Relaxed structures: W2TiVO8

Biaxial strain was applied to W2TiVO8 in the (001) plane. Positive strain is tensile. Indices refer to the conventional cell of the ordered crystal (Immm). The atoms and the rest of the lattice relaxed, so that the only stress is the imposed one.

W2TiVO8 (Immm), -2.4% biaxial strain in the (001) plane, spin-polarized, not the ground state, relaxed in PBE:
{"group": "Immm", "cell": {"a": 5.622, "b": 6.487, "c": 6.913}, "sites": [["O", "4i", 0, 0, 0.1991], ["O", "4j", 0, 0.5, 0.2797], ["O", "8n", 0.2487, 0.2048, 0.5], ["Ti", "2c", 0, 0, 0.5], ["V", "2d", 0, 0.5, 0], ["W", "4e", 0.2295, 0.5, 0.5]]}

W2TiVO8 (Immm), -1.2% biaxial strain in the (001) plane, spin-polarized, not the ground state, relaxed in PBE:
{"group": "Immm", "cell": {"a": 5.691, "b": 6.566, "c": 6.887}, "sites": [["O", "4i", 0, 0, 0.1969], ["O", "4j", 0, 0.5, 0.2803], ["O", "8n", 0.2463, 0.2055, 0.5], ["Ti", "2c", 0, 0, 0.5], ["V", "2d", 0, 0.5, 0], ["W", "4e", 0.2291, 0.5, 0.5]]}

W2TiVO8 (Immm), +1.2% biaxial strain in the (001) plane, spin-polarized, not the ground state, relaxed in PBE:
{"group": "Immm", "cell": {"a": 5.83, "b": 6.726, "c": 6.831}, "sites": [["O", "4i", 0, 0, 0.1933], ["O", "4j", 0, 0.5, 0.2815], ["O", "8n", 0.2418, 0.2072, 0.5], ["Ti", "2c", 0, 0, 0.5], ["V", "2d", 0, 0.5, 0], ["W", "4e", 0.2284, 0.5, 0.5]]}

W2TiVO8 (Immm), +2.4% biaxial strain in the (001) plane, spin-polarized, not the ground state, relaxed in PBE:
{"group": "Immm", "cell": {"a": 5.899, "b": 6.801, "c": 6.806}, "sites": [["O", "4g", 0, 0.1917, 0], ["O", "4h", 0, 0.2822, 0.5], ["O", "8m", 0.2396, 0.5, 0.2083], ["Ti", "2d", 0, 0.5, 0], ["V", "2c", 0, 0, 0.5], ["W", "4e", 0.2283, 0.5, 0.5]]}

W2TiVO8 (Immm), +2.4% biaxial strain in the (001) plane, other dimensions held, spin-polarized, not the ground state, relaxed in PBE:
{"group": "Immm", "cell": {"a": 5.899, "b": 6.806, "c": 6.859}, "sites": [["O", "4i", 0, 0, 0.1908], ["O", "4j", 0, 0.5, 0.2827], ["O", "8n", 0.2393, 0.208, 0.5], ["Ti", "2c", 0, 0, 0.5], ["V", "2d", 0, 0.5, 0], ["W", "4e", 0.2282, 0.5, 0.5]]}
